Relaxed structures: Ba2ZrTaO6

In Ba2ZrTaO6, one Zr atom in 4 was replaced by Sc or Hf. All runs used one cell of 40 atoms, in which the atoms and the lattice relaxed.

Sc substituting for Zr in Ba2ZrTaO6 (Fm-3m), 1 in 4, relaxed in PBEsol (VASP):
{"group": "Pm-3m", "cell": {"a": 8.261}, "sites": [["Ba", "8g", 0.2482, 0.2482, 0.2482], ["O", "6e", 0, 0, 0.2573], ["O", "6f", 0.2555, 0.5, 0.5], ["O", "12h", 0, 0.2446, 0.5], ["Sc", "1a", 0, 0, 0], ["Ta", "1b", 0.5, 0.5, 0.5], ["Ta", "3d", 0, 0, 0.5], ["Zr", "3c", 0, 0.5, 0.5]]}

Hf substituting for Zr in Ba2ZrTaO6 (Fm-3m), 1 in 4, relaxed in PBEsol (VASP):
{"group": "Pm-3m", "cell": {"a": 8.264}, "sites": [["Ba", "8g", 0.2501, 0.2501, 0.2501], ["Hf", "1a", 0, 0, 0], ["O", "6e", 0, 0, 0.2533], ["O", "6f", 0.2555, 0.5, 0.5], ["O", "12h", 0, 0.2441, 0.5], ["Ta", "1b", 0.5, 0.5, 0.5], ["Ta", "3d", 0, 0, 0.5], ["Zr", "3c", 0, 0.5, 0.5]]}
